Crystal record: Gd8BiSb5 (I-4)

The starting structure is that of La8Bi3Sb3 (C2), with La replaced by Gd, and the Bi on one of its sites replaced by Sb.

VASP relaxed the atoms and the lattice in PBE+U, with PBE PAW potentials (Sb, Gd, Bi), a 520 eV cutoff, Gaussian smearing of 0.1 eV, U = 6 eV on Gd f and 4×4×4 k-points along the computed cell's own vectors. The spins are collinear and spin–orbit coupling is left out, so no moment has an orbital part. An atom's moment is the part within a sphere round it, so the atoms' moments needn't add up to the cell's. In a test, a search of spin orders like the one below ended with antiparallel spins for three in four known antiferromagnets, and with parallel ones for seven in eight ferromagnets.

Computing times, on virtual CPUs of a shared Intel Xeon server
Method | k-points | Work | Runs | Total CPU time
PBE+U (VASP) | 4×4×4 | 1 cell of 14 atoms, relaxed | 6 | 120 h
A total includes any relaxation, mostly from another method's geometry, and further runs for band edges, spin states, other properties or references, whose cells and meshes can differ.

The PBE+U formation energy is against the pure elements, each relaxed by the same method, and has no fitted corrections. In a test on known compounds, such values lay typically 0.05 eV per atom from measured enthalpies, and over 0.18 in one case of ten. It doesn't show whether the crystal is stable against other compounds.

Net spin moment of the 14-atom cell: PBE+U gives 61.96 μB
Formation energy: PBE+U gives −0.995 eV/atom
Volume: PBE+U gives 29.50 Å³ per atom

In PBE+U the state given has parallel spins, and no gap or one of under 0.1 eV. Its spins started with sizes of 7 μB on Gd. The crystal was first relaxed from a start with parallel spins, and one other pattern of signs was then tried at that geometry. The first state is the one given. The other had antiparallel spins that cancel, and lay 90 meV per atom of Gd above it. An order that wasn't tried may lie lower. The relaxation kept the symmetry of the atoms and their starting spins. Any distortions of under 0.02 Å were then averaged out. The crystal started in the space group C2 and ended in I-4.

The crystal is tetragonal (I-4). Its 14-atom cell in POSCAR format:
Gd8BiSb5
1.0
6.6367 -4.6886 -0.0095
6.6367 4.6886 -0.0095
-6.6272 0 6.6462
Sb Gd Bi
5 8 1
Direct
0.125 0.875 0.5
0.8745 0.3771 0.3753
0.6229 0.1255 0.6247
0.7518 0.7493 0.8764
0.2507 0.2482 0.1236
0.6486 0.0039 0.2534
0.8588 0.4984 0.1051
0.5016 0.1412 0.8949
0.9961 0.3514 0.7466
0.3548 0.4995 0.6009
0.1433 0.0036 0.252
0.5005 0.6452 0.3991
0.9964 0.8567 0.748
0.375 0.625 0

Spin moments in μB, in the same order of atoms:
PBE+U: −0.08 −0.08 −0.08 −0.08 −0.08 7.12 7.12 7.12 7.12 7.12 7.12 7.12 7.12 −0.11